Relaxed structures: HfZrTiN3

One point defect at a time was put into strained HfZrTiN3: Zr-on-Ti antisite; Ti-on-Zr antisite; N interstitial. The perfect cell has 24 atoms. Its lattice was held, and the atoms relaxed.

HfZrTiN3 (P3m1), under +1.5% of biaxial strain in the (0001) plane, relaxed in PBEsol (VASP):
{"group": "P3m1", "cell": {"a": 3.184, "c": 7.543}, "sites": [["Hf", "1b", "1/3", "2/3", 0.0089], ["N", "1a", 0, 0, 0.1736], ["N", "1b", "1/3", "2/3", 0.485], ["N", "1c", "2/3", "1/3", 0.8402], ["Ti", "1c", "2/3", "1/3", 0.3352], ["Zr", "1a", 0, 0, 0.6571]]}

A neutral Zr-on-Ti antisite in HfZrTiN3 (P3m1), under +1.5% of biaxial strain in the (0001) plane, 24-atom cell, relaxed in PBEsol (VASP):
{"group": "P3m1", "cell": {"a": 6.368, "c": 7.543}, "sites": [["Hf", "1b", "1/3", "2/3", 0.0073], ["Hf", "3d", 0.3354, 0.1677, 0.0058], ["N", "1a", 0, 0, 0.84], ["N", "1b", "1/3", "2/3", 0.4854], ["N", "1c", "2/3", "1/3", 0.173], ["N", "3d", 0.17, 0.34, 0.1698], ["N", "3d", 0.3415, 0.1707, 0.4897], ["N", "3d", 0.5002, 0.0004, 0.8398], ["Ti", "3d", 0.0002, 0.5001, 0.3352], ["Zr", "1a", 0, 0, 0.3339], ["Zr", "1c", "2/3", "1/3", 0.6591], ["Zr", "3d", 0.1678, 0.3355, 0.6602]]}

A neutral Ti-on-Zr antisite in HfZrTiN3 (P3m1), under +1.5% of biaxial strain in the (0001) plane, 24-atom cell, relaxed in PBEsol (VASP):
{"group": "P3m1", "cell": {"a": 6.368, "c": 7.543}, "sites": [["Hf", "1c", "2/3", "1/3", 0.0108], ["Hf", "3d", 0.1658, 0.3316, 0.006], ["N", "1a", 0, 0, 0.1728], ["N", "1b", "1/3", "2/3", 0.8397], ["N", "1c", "2/3", "1/3", 0.4849], ["N", "3d", 0.0004, 0.5002, 0.1734], ["N", "3d", 0.1623, 0.3245, 0.4905], ["N", "3d", 0.3292, 0.1646, 0.8361], ["Ti", "1a", 0, 0, 0.6556], ["Ti", "1b", "1/3", "2/3", 0.333], ["Ti", "3d", 0.3252, 0.1626, 0.3383], ["Zr", "3d", 0.0006, 0.5003, 0.6567]]}

A neutral N interstitial in HfZrTiN3 (P3m1), under +1.5% of biaxial strain in the (0001) plane, 24-atom cell, relaxed in PBEsol (VASP):
25
Lattice="-6.368 0 0 3.184 -5.5149 0 0 0 7.5426" pbc="T T T"
Hf -1.547 -2.73 0.044
Hf -4.731 -2.617 0.104
N -3.135 -3.654 1.283
N 0.041 -3.654 1.283
N -1.547 -0.905 1.288
N -5.409 -0.928 1.375
N -4.053 -0.928 1.375
Ti -1.547 -4.664 2.453
Ti 1.637 -4.587 2.517
Ti -2.961 -1.934 2.61
Ti -0.133 -1.934 2.61
N -4.731 -2.72 3.604
N -3.171 -5.498 3.675
N 0.077 -5.498 3.675
N -1.547 -2.872 3.708
Zr -4.731 -0.912 4.912
Zr -3.138 -3.655 4.959
Zr 0.044 -3.655 4.959
Zr -1.547 -0.925 4.96
N -1.547 -4.591 6.32
N 1.637 -4.464 6.266
N -3.142 -1.803 6.312
N 0.048 -1.803 6.312
Hf -3.232 -5.406 7.481
Hf 0.138 -5.406 7.481
